Crystal record: LiYBr4 (C2/m)

LiYBr4 was built from LiYI4 (C2/m) by replacing I by Br.

HSE06+D3: hybrid DFT (VASP), gave the structure
r2SCAN+D3(BJ): meta-GGA DFT (our DFT code), relaxed for itself
DD-PBE0+SOC: dielectric-dependent hybrid DFT (our DFT code), at the HSE06+D3 geometry

Computing times, on virtual CPUs of a shared Intel Xeon server
Method | k-points | One run
HSE06+D3 (VASP) | 3×2×3 | not given
r2SCAN+D3(BJ) (our DFT code) | 6×4×6 | 98 s on 1 CPU
r2SCAN (Quantum ESPRESSO) | 6×4×6 | not given
DD-PBE0+SOC (our DFT code) | 4×2×4 | 8.4 min on 2 CPUs
One run is the wall time to compute the 6-atom cell from scratch, at fixed geometry with those k-points, plus any analysis of its bands, orbitals and charges, which differs between methods. One run of DD-PBE0+SOC (our DFT code) leaves out the run for its permittivity. Semilocal runs correct the energies, forces and stresses of HSE06+D3 (VASP) for a coarse k-mesh, and a single run's time leaves them out.

The formation energy's elemental references include the Br2 molecule. HSE06+D3 (VASP): In tests on layered crystals, this functional mostly had a layer's own lattice within 1%, but put the layers 2 to 3% too far apart. DD-PBE0 is a dielectric-dependent global hybrid on PBE, whose share of exact exchange is 1/ε∞. By the cell's electronic permittivity in r2SCAN, 1/ε∞ is 31.3%. The HSE06+D3 k-mesh is coarse, which can put its gap about 0.1 eV off.

Property | Method and value
Band gap (eV) | HSE06+D3 gives 4.32, r2SCAN+D3(BJ) gives 3.41, DD-PBE0+SOC gives 5.41
Formation energy (eV/atom) | r2SCAN+D3(BJ) gives −2.192
Volume per atom (Å³) | HSE06+D3 gives 30.44, r2SCAN+D3(BJ) gives 29.28
Highest TO phonon at Γ (cm⁻¹) | HSE06+D3 gives 264, r2SCAN+D3(BJ) gives 267

In HSE06+D3 the gap is indirect.

At 0 K, HSE06+D3 finds no imaginary vibration at the zone centre.

The crystal is monoclinic (C2/m). Its primitive cell in JSON:
{"lattice_angstrom": [[0.0, 4.0691, 0.0], [-3.0074, 0.0, 6.2358], [7.3608, -2.0346, -0.3356]], "species": ["Li", "Y", "Br", "Br", "Br", "Br"], "fractional": [[0.0, 0.0, 0.0], [0.5, 0.5, 0.0], [0.1239, 0.4648, 0.2478], [0.8761, 0.5352, 0.7522], [0.3877, 0.0519, 0.7754], [0.6123, 0.9481, 0.2246]]}

Li has 6 Br at 2.75 to 2.85 Å; Y has 6 Br at 2.74 to 2.82 Å.